Relaxed structures: SrBe3O4

In SrBe3O4, every Sr atom was replaced by Ca or Ba. Each began in the structure of SrBe3O4, and the atoms and the lattice relaxed within its symmetry.

SrBe3O4 (P-62c), relaxed in PBE (VASP):
{"group": "P-62c", "cell": {"a": 4.627, "c": 8.996}, "sites": [["Be", "2a", 0, 0, 0], ["Be", "4f", "1/3", "2/3", 0.5713], ["O", "2d", "1/3", "2/3", 0.75], ["O", "6g", 0, 0.6659, 0], ["Sr", "2c", "1/3", "2/3", 0.25]]}

CaBe3O4 (P-62c), unstable to distortion according to a learned potential, relaxed in PBE (VASP):
{"group": "P-62c", "cell": {"a": 4.584, "c": 8.796}, "sites": [["Be", "2a", 0, 0, 0], ["Be", "4f", "1/3", "2/3", 0.5708], ["Ca", "2c", "1/3", "2/3", 0.25], ["O", "2d", "1/3", "2/3", 0.75], ["O", "6g", 0, 0.6649, 0]]}

BaBe3O4 (P-62c), held on the lattice of SrBe3O4, relaxed in PBE (VASP):
{"group": "P-62c", "cell": {"a": 4.627, "c": 8.996}, "sites": [["Ba", "2c", "1/3", "2/3", 0.25], ["Be", "2a", 0, 0, 0], ["Be", "4f", "1/3", "2/3", 0.5714], ["O", "2d", "1/3", "2/3", 0.75], ["O", "6g", 0, 0.6675, 0]]}
